Relaxed structures: Ba5Bi2O2

Films of Ba5Bi2O2 with (010) faces were cut to different thicknesses. Each has the bulk's composition, and bare surfaces. Indices refer to the conventional cell of the ordered crystal (C2/m). The in-plane lattice was held at the bulk's, and all atoms relaxed.

Ba5Bi2O2 (C2/m), relaxed in r2SCAN+D3(BJ)-ATM:
{"group": "C2/m", "cell": {"a": 14.174, "b": 5.59, "c": 8.11, "beta": 105.01}, "sites": [["Ba", "2a", 0, 0, 0], ["Ba", "4i", 0.1443, 0, 0.5763], ["Ba", "4i", 0.173, 0.5, 0.8984], ["Bi", "4i", 0.0985, 0.5, 0.2984], ["O", "4i", 0.1611, 0, 0.8908]]}

The (010) surface of Ba5Bi2O2 (C2/m), 5.5 Å film, relaxed in HSE06:
18
Lattice="8.1265 -0.0619 0 -3.63 13.7998 0 0 0 15.7726" pbc="T T F"
Ba 1.944 4.601 6.229
Ba 2.552 9.137 6.229
Ba 6.7 2.232 6.524
Ba -1.815 6.9 6.495
Ba -2.204 11.506 6.524
O -0.393 4.649 6.739
O 4.89 9.089 6.739
Bi 2.175 1.331 6.971
Bi 2.322 12.407 6.971
Bi 4.137 5.507 8.802
Bi 0.36 8.231 8.802
O 6.705 2.189 9.034
O -2.208 11.548 9.034
Ba -0.389 4.606 9.249
Ba 4.885 9.132 9.249
Ba 0 0 9.277
Ba 4.367 2.237 9.544
Ba 0.129 11.501 9.544

The (010) surface of Ba5Bi2O2 (C2/m), 5.5 Å film, relaxed in PBEsol:
18
Lattice="8.0224 0 0 -3.4807 13.5428 0 0 0 15.7726" pbc="T T F"
Ba 1.945 4.526 6.145
Ba 2.597 9.017 6.145
Ba -1.74 6.771 6.426
Ba 6.561 2.248 6.555
Ba -2.019 11.295 6.555
O -0.364 4.545 6.735
O 4.906 8.998 6.735
Bi 2.192 1.319 7.079
Bi 2.35 12.223 7.079
Bi 4.091 5.452 8.693
Bi 0.451 8.091 8.693
O 6.647 2.227 9.038
O -2.105 11.316 9.038
Ba -0.279 4.523 9.218
Ba 4.821 9.02 9.218
Ba 0 0 9.346
Ba 4.337 2.245 9.628
Ba 0.205 11.297 9.628

The (010) surface of Ba5Bi2O2 (C2/m), 5.5 Å film, relaxed in r2SCAN:
18
Lattice="8.1548 -0.0606 0 -3.6404 13.8079 0 0 0 15.7726" pbc="T T F"
Ba 1.95 4.613 6.211
Ba 2.564 9.134 6.211
Ba 6.71 2.23 6.522
Ba -1.82 6.904 6.473
Ba -2.196 11.517 6.522
O -0.399 4.651 6.735
O 4.913 9.096 6.735
Bi 2.171 1.346 6.989
Bi 2.344 12.401 6.989
Bi 4.164 5.497 8.784
Bi 0.35 8.25 8.784
O 6.733 2.192 9.037
O -2.219 11.555 9.037
Ba 0 0 9.3
Ba -0.375 4.613 9.25
Ba 4.89 9.134 9.25
Ba 4.385 2.23 9.561
Ba 0.13 11.517 9.561

The (010) surface of Ba5Bi2O2 (C2/m), 5.5 Å film, relaxed in r2SCAN+D3(BJ)-ATM:
18
Lattice="8.1105 -0.0457 0 -3.5961 13.7096 0 0 0 15.7726" pbc="T T F"
Ba 1.949 4.578 6.173
Ba 2.566 9.085 6.173
Ba -1.798 6.855 6.45
Ba 6.642 2.227 6.534
Ba -2.128 11.437 6.534
O -0.391 4.613 6.719
O 4.905 9.05 6.719
Bi 2.176 1.34 7.016
Bi 2.338 12.324 7.016
Bi 4.136 5.469 8.757
Bi 0.378 8.194 8.757
O 6.703 2.196 9.054
O -2.189 11.468 9.054
Ba -0.33 4.582 9.238
Ba 4.844 9.081 9.238
Ba 0 0 9.323
Ba 4.364 2.231 9.599
Ba 0.151 11.433 9.599

The (010) surface of Ba5Bi2O2 (C2/m), 8.3 Å film, relaxed in HSE06:
27
Lattice="8.1265 -0.0619 0 -3.63 13.7998 0 0 0 18.5452" pbc="T T F"
Ba 1.818 4.741 6.173
Ba 2.679 8.997 6.173
Bi 2.018 1.468 6.535
Ba 6.681 2.204 6.456
Ba -2.184 11.534 6.456
Bi 2.479 12.27 6.535
O -0.496 4.638 6.641
O 4.993 9.1 6.641
Ba -1.815 6.9 6.973
Ba 0 0 9.273
Ba 4.091 2.103 9.273
O 6.61 2.117 9.273
Ba -0.053 4.193 9.273
Bi 3.942 5.635 9.273
Bi 0.554 8.102 9.273
Ba 4.55 9.545 9.273
O -2.114 11.621 9.273
Ba 0.406 11.635 9.273
Ba -1.815 6.9 11.572
O -0.496 4.638 11.904
O 4.993 9.1 11.904
Bi 2.018 1.468 12.01
Bi 2.479 12.27 12.01
Ba 6.681 2.204 12.089
Ba -2.184 11.534 12.089
Ba 1.818 4.741 12.373
Ba 2.679 8.997 12.373

The (010) surface of Ba5Bi2O2 (C2/m), 8.3 Å film, relaxed in PBEsol:
27
Lattice="8.0224 0 0 -3.4807 13.5428 0 0 0 18.5452" pbc="T T F"
Ba 1.829 4.69 6.134
Ba 2.713 8.853 6.134
Ba 6.582 2.24 6.512
Ba -2.04 11.303 6.512
Bi 1.997 1.446 6.617
Bi 2.545 12.096 6.617
O -0.458 4.548 6.688
O 4.999 8.995 6.688
Ba -1.74 6.771 7.006
Ba 0 0 9.273
Ba 4.067 2.104 9.273
O 6.56 2.178 9.273
Ba 0.119 4.1 9.273
Bi 3.788 5.679 9.273
Bi 0.753 7.864 9.273
Ba 4.422 9.443 9.273
O -2.018 11.365 9.273
Ba 0.475 11.438 9.273
Ba -1.74 6.771 11.54
Bi 1.997 1.446 11.928
O -0.458 4.548 11.857
O 4.999 8.995 11.857
Bi 2.545 12.096 11.928
Ba 6.582 2.24 12.033
Ba -2.04 11.303 12.033
Ba 1.829 4.69 12.411
Ba 2.713 8.853 12.411

The (010) surface of Ba5Bi2O2 (C2/m), 8.3 Å film, relaxed in r2SCAN:
27
Lattice="8.1548 -0.0606 0 -3.6404 13.8079 0 0 0 18.5452" pbc="T T F"
Ba 1.845 4.75 6.17
Ba 2.669 8.997 6.17
Ba 6.702 2.212 6.472
Ba -2.187 11.535 6.472
Bi 2.025 1.469 6.553
O -0.483 4.645 6.647
O 4.998 9.102 6.647
Bi 2.49 12.279 6.553
Ba -1.82 6.904 6.961
Ba 0 0 9.273
Ba 4.124 2.079 9.273
O 6.658 2.13 9.273
Ba -0.018 4.217 9.273
Bi 3.984 5.611 9.273
Bi 0.531 8.136 9.273
Ba 4.532 9.531 9.273
O -2.144 11.617 9.273
Ba 0.391 11.668 9.273
Ba -1.82 6.904 11.584
O -0.483 4.645 11.898
O 4.998 9.102 11.898
Bi 2.025 1.469 11.992
Bi 2.49 12.279 11.992
Ba 6.702 2.212 12.074
Ba -2.187 11.535 12.074
Ba 1.845 4.75 12.375
Ba 2.669 8.997 12.375

The (010) surface of Ba5Bi2O2 (C2/m), 8.3 Å film, relaxed in r2SCAN+D3(BJ)-ATM:
27
Lattice="8.1105 -0.0457 0 -3.5961 13.7096 0 0 0 18.5452" pbc="T T F"
Ba 1.869 4.72 6.168
Ba 2.646 8.944 6.168
Ba 6.666 2.216 6.472
Ba -2.151 11.448 6.472
Bi 2.032 1.447 6.56
O -0.458 4.618 6.644
O 4.972 9.046 6.644
Bi 2.482 12.217 6.56
Ba -1.798 6.855 6.964
Ba 0 0 9.273
Ba 4.12 2.049 9.273
O 6.64 2.138 9.273
Ba 0.018 4.194 9.273
Bi 3.974 5.569 9.273
Bi 0.54 8.095 9.273
Ba 4.496 9.47 9.273
O -2.126 11.526 9.273
Ba 0.395 11.615 9.273
Ba -1.798 6.855 11.581
O -0.458 4.618 11.902
O 4.972 9.046 11.902
Bi 2.032 1.447 11.985
Bi 2.482 12.217 11.985
Ba 6.666 2.216 12.073
Ba -2.151 11.448 12.073
Ba 1.869 4.72 12.377
Ba 2.646 8.944 12.377

The (010) surface of Ba5Bi2O2 (C2/m), 11.1 Å film, relaxed in HSE06:
36
Lattice="8.1265 -0.0619 0 -3.63 13.7998 0 0 0 21.3178" pbc="T T F"
Ba 1.925 4.68 6.224
Ba 2.572 9.058 6.224
Ba 6.739 2.148 6.413
Ba -2.243 11.59 6.413
Bi 2.077 1.399 6.595
Bi 2.42 12.339 6.595
O -0.419 4.661 6.651
Ba -1.815 6.9 6.673
O 4.916 9.077 6.651
O 6.639 2.133 9.009
O -2.143 11.605 9.009
Bi 4.162 5.542 9.097
Bi 0.334 8.196 9.097
Ba -0.33 4.385 9.188
Ba 4.826 9.353 9.188
Ba 0 0 9.34
Ba 4.16 1.995 9.275
Ba 0.337 11.743 9.275
Ba 2.152 4.843 12.043
Ba -1.815 6.9 11.978
Ba 2.345 8.895 12.043
Ba 6.641 2.453 12.13
Ba -2.145 11.285 12.13
Bi 2.149 1.296 12.221
Bi 2.347 12.441 12.221
O -0.328 4.705 12.308
O 4.824 9.033 12.308
Ba 0 0 14.645
O 6.731 2.177 14.666
Bi 4.235 5.439 14.723
Bi 0.262 8.299 14.723
O -2.234 11.561 14.666
Ba -0.428 4.69 14.905
Ba 4.924 9.048 14.905
Ba 4.387 2.158 15.094
Ba 0.109 11.58 15.094

The (010) surface of Ba5Bi2O2 (C2/m), 11.1 Å film, relaxed in PBEsol:
36
Lattice="8.0224 0 0 -3.4807 13.5428 0 0 0 21.3178" pbc="T T F"
Ba 1.976 4.633 6.258
Ba 2.566 8.91 6.258
Ba 6.662 2.193 6.464
Ba -2.121 11.35 6.464
Bi 2.054 1.374 6.688
O -0.351 4.57 6.713
Ba -1.74 6.771 6.748
O 4.893 8.972 6.713
Bi 2.487 12.168 6.688
O 6.596 2.157 9.02
O -2.054 11.386 9.02
Bi 4.156 5.474 9.137
Bi 0.386 8.069 9.137
Ba -0.165 4.257 9.23
Ba 4.707 9.286 9.23
Ba 4.141 1.956 9.296
Ba 0.4 11.586 9.296
Ba 0 0 9.409
Ba -1.74 6.771 11.909
Ba 2.141 4.815 12.022
Ba 2.401 8.728 12.022
Ba 6.448 2.514 12.088
Ba -1.906 11.028 12.088
Bi 2.126 1.298 12.181
Bi 2.416 12.245 12.181
O -0.313 4.615 12.298
O 4.855 8.928 12.298
Ba 0 0 14.57
O 6.633 2.201 14.605
Bi 4.228 5.397 14.63
Bi 0.314 8.146 14.63
O -2.092 11.342 14.605
Ba -0.38 4.579 14.854
Ba 4.922 8.964 14.854
Ba 4.306 2.139 15.06
Ba 0.235 11.404 15.06

The (010) surface of Ba5Bi2O2 (C2/m), 11.1 Å film, relaxed in r2SCAN:
36
Lattice="8.1548 -0.0606 0 -3.6404 13.8079 0 0 0 21.3178" pbc="T T F"
Ba 1.942 4.694 6.228
Ba 2.572 9.053 6.228
Ba 6.756 2.162 6.434
Ba -2.241 11.586 6.434
Bi 2.07 1.404 6.621
Bi 2.444 12.343 6.621
O -0.414 4.664 6.668
Ba -1.82 6.904 6.683
O 4.928 9.083 6.668
O 6.675 2.137 9.045
O -2.16 11.61 9.045
Bi 4.191 5.524 9.105
Bi 0.324 8.223 9.105
Ba -0.286 4.385 9.217
Ba 4.8 9.362 9.217
Ba 4.178 1.977 9.283
Ba 0.337 11.77 9.283
Ba 0 0 9.367
Ba 2.157 4.866 12.035
Ba -1.82 6.904 11.951
Ba 2.357 8.881 12.035
Ba 6.621 2.459 12.101
Ba -2.106 11.289 12.101
Bi 2.144 1.319 12.213
Bi 2.37 12.428 12.213
O -0.34 4.706 12.272
O 4.854 9.041 12.272
Ba 0 0 14.635
O 6.748 2.179 14.65
Bi 4.264 5.439 14.697
Bi 0.25 8.308 14.697
O -2.234 11.568 14.65
Ba -0.421 4.682 14.884
Ba 4.936 9.066 14.884
Ba 4.392 2.149 15.09
Ba 0.122 11.598 15.09

The (010) surface of Ba5Bi2O2 (C2/m), 11.1 Å film, relaxed in r2SCAN+D3(BJ)-ATM:
36
Lattice="8.1105 -0.0457 0 -3.5961 13.7096 0 0 0 21.3178" pbc="T T F"
Ba 1.955 4.671 6.226
Ba 2.56 8.993 6.226
Ba 6.713 2.166 6.447
Ba -2.198 11.498 6.447
Bi 2.067 1.392 6.638
Bi 2.447 12.272 6.638
O -0.395 4.632 6.671
Ba -1.798 6.855 6.697
O 4.909 9.032 6.671
O 6.649 2.138 9.062
Bi 4.174 5.492 9.112
Bi 0.34 8.172 9.112
O -2.134 11.526 9.062
Ba -0.234 4.345 9.227
Ba 4.749 9.319 9.227
Ba 4.16 1.96 9.291
Ba 0.355 11.704 9.291
Ba 0 0 9.39
Ba -1.798 6.855 11.928
Ba 2.153 4.849 12.027
Ba 2.361 8.815 12.027
Ba 6.547 2.464 12.091
Ba -2.032 11.2 12.091
Bi 2.139 1.317 12.206
Bi 2.376 12.347 12.206
O -0.336 4.671 12.256
O 4.851 8.993 12.256
Ba 0 0 14.621
O 6.707 2.177 14.647
O -2.193 11.487 14.647
Bi 4.245 5.417 14.68
Bi 0.269 8.247 14.68
Ba -0.4 4.644 14.871
Ba 4.915 9.02 14.871
Ba 4.358 2.139 15.092
Ba 0.157 11.525 15.092
